Relaxed structures: PtPd2Al

In PtPd2Al, every Al atom was replaced by Mg, Ga or Sn. Each began in the structure of PtPd2Al, and the atoms and the lattice relaxed within its symmetry.

PtPd2Ga (Fmmm), relaxed in PBEsol (GPAW):
{"group": "Fmmm", "cell": {"a": 7.389, "b": 7.683, "c": 8.23}, "sites": [["Ga", "8i", 0, 0, 0.2439], ["Pd", "8f", 0.25, 0.25, 0.25], ["Pd", "8h", 0, 0.1961, 0], ["Pt", "8g", 0.1922, 0, 0.5]]}

PtPd2Sn (P4/mmm), relaxed in PBEsol (GPAW):
{"group": "P4/mmm", "cell": {"a": 3.975, "c": 4.001}, "sites": [["Pd", "2e", 0, 0.5, 0.5], ["Pt", "1a", 0, 0, 0], ["Sn", "1c", 0.5, 0.5, 0]]}
